Crystal record: Hf2WRuN4 (Pmmm)

This crystal was built from Hf2TiRuN4 (Pmmm; itself made from HfTiN2 by substitution) by replacing Ti by W.

The geometry is from PBE (VASP, 520 eV cutoff) under symmetry constraints. Values from the machine-learned potential PET-OMat-S and SCAN (VASP) follow a separate relaxation.

Computing times, on virtual CPUs of a shared server
Method | k-points | Work | Runs | Total CPU time
PBE (VASP) | 12×9×6 | 5 cells of 8 atoms, relaxed | 31 | 2.7 h
SCAN (VASP) | 12×9×6 | 5 cells of 8 atoms, relaxed | 20 | 4.7 h
PET-OMat-S | n/a | 5 cells of 8 atoms, relaxed, some with phonons and elastic constants | 88 | 0.5 min
This crystal was computed as one of a series. A total includes any relaxation, mostly from another method's geometry, and further runs for band edges, spin states, other properties or references, whose cells and meshes can differ.

A machine-learned potential finds that this structure, once disturbed, distorts and gains at least 102 meV per atom. The density of states is a broadened average over interpolated bands, and can be 20% or more from the value at the Fermi level itself.

The crystal is orthorhombic (Pmmm). Its primitive cell in POSCAR format:
Hf2WRuN4
1.0
3.191 0 0
0 4.4291 0
0 0 6.1864
N W Ru Hf
4 1 1 2
Direct
0 0.5 0.7492
0.5 0 0
0 0.5 0.2508
0.5 0 0.5
0.5 0.5 0.5
0.5 0.5 0
0 0 0.7535
0 0 0.2465

Method | Formation energy (eV/atom) | Volume per atom (Å³) | Bulk modulus (GPa) | Density of states at E_F (states/eV per atom)
PBE | −0.685 | 10.93 | n/a | 0.55
PET-OMat-S | −0.729 | 10.87 | 263 | n/a
SCAN | n/a | 10.66 | n/a | 0.44

It has no band gap in PBE, and the states at the Fermi level are mainly Ru d and W d. In GPAW, PBE gives a formation energy of −0.630 eV/atom.

At 0 K, PET-OMat-S finds it unstable, with imaginary vibration at the zone centre (down to 134i cm⁻¹).